Relaxed structures: Pd7Cu4In

One point defect at a time was put into Pd7Cu4In: Pd-on-Cu antisite (next to 3 Cu and 9 Pd); Pd vacancy (site 2 of 4); Pd vacancy (site 3 of 4). The perfect cell has 24 atoms. Its lattice was held, and the atoms relaxed.

Pd7Cu4In (P-1), relaxed in r2SCAN+rVV10:
{"group": "P-1", "cell": {"a": 4.718, "b": 5.415, "c": 7.155, "alpha": 76.93, "beta": 71.89, "gamma": 88.91}, "sites": [["Cu", "2i", 0.1678, 0.9165, 0.3321], ["Cu", "2i", 0.3445, 0.3281, 0.6601], ["In", "1c", 0, 0.5, 0], ["Pd", "1a", 0, 0, 0], ["Pd", "2i", 0.1711, 0.4162, 0.3428], ["Pd", "2i", 0.3239, 0.8366, 0.6582], ["Pd", "2i", 0.4957, 0.2458, 0.998]]}

A neutral Pd-on-Cu antisite (next to 3 Cu and 9 Pd) in Pd7Cu4In (P-1), 24-atom cell, relaxed in r2SCAN:
24
Lattice="-4.6435 5.4384 0.0096 -2.4904 1.5727 6.6498 4.8274 5.4527 -0.0057" pbc="T T T"
In 0.049 2.729 0.002
Pd -2.261 4.111 0.037
Pd -4.646 5.438 0.024
In 0.143 8.17 0.013
Cu -3.118 5.516 2.22
Pd 1.61 5.511 2.219
Pd -0.77 1.442 2.276
Cu -0.801 4.207 2.27
Pd -0.702 6.91 2.259
Pd -3.047 8.21 2.288
Pd 1.704 8.294 2.272
Cu -0.706 9.641 2.273
Cu -1.598 2.823 4.392
Pd -3.999 4.212 4.378
Pd 0.733 4.166 4.405
Pd -1.627 5.583 4.369
Cu -3.937 6.926 4.437
Cu 0.808 6.948 4.429
Cu -1.488 8.272 4.379
Pd -1.518 11.037 4.431
Pd -0.025 5.674 6.644
Pd -2.411 7.034 6.592
Pd -4.783 8.34 6.643
Pd -0.026 8.365 6.599

A neutral Pd-on-Cu antisite (next to 3 Cu and 9 Pd) in Pd7Cu4In (P-1), 24-atom cell, relaxed in PBEsol:
24
Lattice="-4.6174 5.4152 -0.0229 -2.4544 1.5453 6.5939 4.7788 5.4112 -0.0104" pbc="T T T"
In 0.043 2.712 -0.008
Pd -2.257 4.093 0.011
Pd -4.619 5.415 -0.01
In 0.125 8.121 -0.016
Cu -0.794 4.17 2.236
Cu -3.098 5.481 2.179
Pd 1.595 5.47 2.192
Pd -0.707 6.856 2.218
Pd -3.027 8.164 2.232
Pd 1.683 8.227 2.231
Cu -0.707 9.575 2.22
Pd -0.762 1.426 2.253
Pd -3.966 4.181 4.326
Pd -1.608 5.54 4.319
Cu -1.486 8.212 4.322
Cu -1.583 2.797 4.351
Pd 0.728 4.133 4.362
Cu -3.903 6.88 4.372
Cu 0.801 6.892 4.378
Pd -1.511 10.96 4.355
Pd -2.385 6.971 6.527
Pd -0.019 8.291 6.534
Pd -0.021 5.62 6.579
Pd -4.735 8.276 6.556

A neutral Pd vacancy (site 2 of 4) in Pd7Cu4In (P-1), 24-atom cell, relaxed in r2SCAN:
23
Lattice="-4.6435 5.4384 0.0096 -2.4904 1.5727 6.6498 4.8274 5.4527 -0.0057" pbc="T T T"
Pd -2.274 4.09 0.02
Pd -4.643 5.441 0.026
Pd 0.096 5.45 0.009
In 0.094 2.739 0.079
Pd 2.463 4.082 0.107
Cu -3.114 5.52 2.225
Cu 1.581 5.556 2.207
Pd -0.684 1.503 2.297
Cu -0.861 4.253 2.251
Pd -0.783 6.955 2.257
Pd 1.68 8.238 2.28
Cu -0.718 9.682 2.287
Pd 0.776 4.085 4.234
Cu -1.596 2.828 4.382
Pd -3.994 4.202 4.393
Pd -1.588 5.573 4.404
Cu -3.88 6.901 4.433
Cu 0.776 6.912 4.438
Cu -1.507 8.267 4.364
Pd -1.564 11.043 4.363
Pd -4.775 8.337 6.593
Pd -0.019 8.345 6.646
In -2.363 9.738 6.622

A neutral Pd vacancy (site 2 of 4) in Pd7Cu4In (P-1), 24-atom cell, relaxed in PBEsol:
23
Lattice="-4.6174 5.4152 -0.0229 -2.4544 1.5453 6.5939 4.7788 5.4112 -0.0104" pbc="T T T"
Pd -2.265 4.074 -0.002
Pd -4.613 5.418 -0.005
Pd 0.087 5.418 -0.013
In 0.092 2.722 0.078
Pd 2.438 4.059 0.071
Cu -0.847 4.213 2.22
Cu -3.097 5.487 2.183
Cu 1.572 5.507 2.176
Pd -0.779 6.894 2.217
Pd 1.66 8.181 2.239
Cu -0.73 9.605 2.231
Pd -0.695 1.474 2.274
Pd 0.766 4.065 4.211
Cu -1.582 2.801 4.345
Pd -3.963 4.174 4.34
Pd -1.578 5.529 4.35
Cu -1.507 8.208 4.304
Pd -1.552 10.964 4.299
Cu -3.854 6.862 4.364
Cu 0.775 6.86 4.383
Pd -4.726 8.272 6.514
In -2.341 9.661 6.545
Pd -0.008 8.274 6.573

A neutral Pd vacancy (site 3 of 4) in Pd7Cu4In (P-1), 24-atom cell, relaxed in r2SCAN:
23
Lattice="-4.6435 5.4384 0.0096 -2.4904 1.5727 6.6498 4.8274 5.4527 -0.0057" pbc="T T T"
In 0.014 2.704 0.035
Pd 2.475 4.119 -0.002
Pd 0.105 5.445 0.007
Cu -3.119 5.517 2.211
Cu 1.651 5.521 2.23
Cu -0.742 9.586 2.243
Cu -0.804 4.169 2.273
Pd -0.654 6.861 2.26
Pd -3.056 8.237 2.28
Pd 1.705 8.273 2.286
Pd -0.811 1.308 2.418
Cu -1.593 2.824 4.4
Pd -4.126 4.286 4.355
Pd 0.793 4.278 4.354
Pd -1.654 5.55 4.382
Cu 0.838 6.974 4.429
Cu -1.493 8.223 4.377
Cu -3.897 6.988 4.469
Pd -2.487 1.573 6.631
Pd -4.759 8.37 6.616
Pd -0.021 8.368 6.642
In -2.304 9.774 6.559
Pd -4.776 5.703 6.652

A neutral Pd vacancy (site 3 of 4) in Pd7Cu4In (P-1), 24-atom cell, relaxed in PBEsol:
23
Lattice="-4.6174 5.4152 -0.0229 -2.4544 1.5453 6.5939 4.7788 5.4112 -0.0104" pbc="T T T"
In 0.014 2.691 0.024
Pd -2.275 4.112 -0.015
Pd 2.443 4.091 -0.007
Pd 0.095 5.417 -0.015
Cu -0.795 4.139 2.238
Cu -3.102 5.483 2.174
Cu 1.627 5.475 2.204
Pd -0.661 6.818 2.215
Pd -3.038 8.183 2.227
Pd 1.681 8.209 2.241
Cu -0.743 9.529 2.198
Pd -0.807 1.304 2.382
Pd -4.077 4.245 4.309
Pd 0.778 4.225 4.318
Pd -1.628 5.514 4.329
Cu -1.488 8.168 4.315
Cu -1.582 2.797 4.36
Cu -3.873 6.93 4.401
Cu 0.833 6.909 4.377
Pd -4.712 8.303 6.536
In -2.283 9.702 6.468
Pd -2.449 1.547 6.58
Pd -0.013 8.294 6.572

A neutral Pd vacancy (site 3 of 4) in Pd7Cu4In (P-1), 24-atom cell, relaxed in r2SCAN+rVV10:
23
Lattice="-4.6244 5.4059 0.0138 -2.4834 1.5658 6.6219 4.8107 5.4227 -0.0054" pbc="T T T"
In 0.013 2.688 0.036
Pd 0.108 5.414 0.011
Cu -3.105 5.486 2.203
Cu 1.649 5.491 2.225
Cu -0.74 9.529 2.234
Cu -0.801 4.142 2.262
Pd -0.649 6.822 2.254
Pd -3.044 8.187 2.274
Pd 1.699 8.228 2.276
Pd -0.811 1.297 2.414
Pd -4.118 4.268 4.338
Pd 0.789 4.257 4.334
Cu -1.592 2.806 4.386
Pd -1.648 5.519 4.365
Cu 0.84 6.937 4.412
Cu -1.488 8.18 4.362
Cu -3.883 6.951 4.456
In -2.293 9.721 6.529
Pd -2.479 1.566 6.604
Pd -4.759 5.673 6.625
Pd -0.018 5.662 6.619
Pd -4.74 8.325 6.594
Pd -0.019 8.324 6.618
